Computed properties of ZrPt4Se8Te2 (P3m1)

This crystal was built from VPt4Se8Te2 (P3m1; itself made from PtSe2 by substitution) by replacing V by Zr.

How was it computed?
Structure relaxed by rVV10 in our DFT code. Also run on that structure: the hybrid HSE06+D3(BJ) (VASP).

Computing times, on virtual CPUs of a shared AMD EPYC server
Method | k-points | One run
rVV10 (our DFT code) | 10×10×1 | 59 s on 1 CPU
r2SCAN+D3(BJ) (our DFT code) | 10×10×1 | 2 min on 1 CPU
HSE06+D3(BJ) (VASP) | 10×10×1 | not given
One run is the wall time to compute the 15-atom cell from scratch, at fixed geometry with those k-points, plus any analysis of its bands, orbitals and charges, which differs between methods. HSE06+D3(BJ) (VASP) takes its exact exchange from every second k-point along each axis.

HSE06+D3(BJ) tends to make a metal's bands too wide and its moments too large, so a GGA is often nearer to measurement. The density of states is a broadened average over interpolated bands, and can be 20% or more from the value at the Fermi level itself. The geometry comes from the rVV10 functional, which tends to make lattice constants too large, by up to about 3%.

What does the calculation predict?
Property | rVV10 | HSE06+D3(BJ)
Formation energy (eV/atom) | −0.485 | n/a
Volume per atom (Å³) | 23.64 | n/a
Bulk modulus (GPa) | 47 | n/a
Density of states within 0.4 eV of E_F (states/eV per atom) | 0.31 | 0.20

It has no band gap in rVV10, and the states at the Fermi level are mainly Se p and Pt d. It has none in HSE06+D3(BJ) either. The hybrid HSE06+D3(BJ) in our DFT code has no result, as its electronic state failed the program's own checks.

What is known of its stability?
At 0 K, rVV10 finds no imaginary vibration at the zone centre.

Where are the atoms?
data_ZrPt4Se8Te2
_symmetry_space_group_name_H-M 'P3m1'
_symmetry_Int_Tables_number 156
_cell_length_a 3.868
_cell_length_b 3.868
_cell_length_c 27.364
_cell_angle_alpha 90
_cell_angle_beta 90
_cell_angle_gamma 120
loop_
_atom_site_label
_atom_site_fract_x
_atom_site_fract_y
_atom_site_fract_z
Zr1 0 0 0.0077
Se1 0.6667 0.3333 0.1663
Se2 0.3333 0.6667 0.064
Se3 0.6667 0.3333 0.3519
Se4 0.3333 0.6667 0.2608
Se5 0.3333 0.6667 0.4468
Se6 0.6667 0.3333 0.7382
Se7 0.3333 0.6667 0.649
Se8 0.3333 0.6667 0.8328
Te1 0.6667 0.3333 0.5459
Te2 0.6667 0.3333 0.9379
Pt1 0 0 0.2138
Pt2 0 0 0.3995
Pt3 0 0 0.5999
Pt4 0 0 0.7854